Orthorhombic CoAgC2 from first principles

This crystal was modelled from CoCuC2 (Amm2; itself made from NiB by substitution) by replacing Cu by Ag.

Method
PBE: plane-wave DFT (VASP), gave the structure
MACE-MPA-0: machine-learned potential, relaxed for itself

Computing times, on virtual CPUs of a shared server
Method | k-points | One run
PBE (VASP) | 14×10×10 | 2.2 min on 2 CPUs
MACE-MPA-0 | n/a | under 1 s on 1 CPU
One run is the wall time to compute the 4-atom cell from scratch, at fixed geometry with those k-points, plus any analysis of its bands, orbitals and charges, which differs between methods.

A machine-learned potential finds that this structure, once disturbed, distorts and gains at least 330 meV per atom. The density of states is a broadened average over interpolated bands, and can be 20% or more from the value at the Fermi level itself. The formation energy's elemental references include diamond-cubic C. The Fermi velocity is from interpolated bands, which at times puts it 10 to 20% too low. Bulk CoAgC2 was computed with parallel spins. At its relaxed geometry under PBE, the lower of two antiparallel starts ends within 15 meV per magnetic atom, so the true order is left open.

Structure
Orthorhombic, Amm2 (No. 38), with a = 2.553 Å, b = 4.560 Å, c = 7.485 Å
C 2b (1/2, 0, 0.553), 2a (0, 0, 0.465)
Co 2b (1/2, 0, 0.812)
Ag 2a (0, 0, 0.170)

Stability
At 0 K, MACE-MPA-0 finds it unstable, with imaginary vibration at the zone centre (down to 156i cm⁻¹). In PBE it is unstable against its elements.

Properties
Formation energy (eV/atom): PBE gives 0.964, MACE-MPA-0 gives 0.980
Spin moment per atom (μB): PBE gives 0.34
Volume per atom (Å³): PBE gives 10.89, MACE-MPA-0 gives 10.66
Density of states at E_F (states/eV per atom): PBE gives 0.75
Mean Fermi velocity (10⁵ m/s): PBE gives 2.0

It has no band gap in PBE, and the states at the Fermi level are mainly Co d.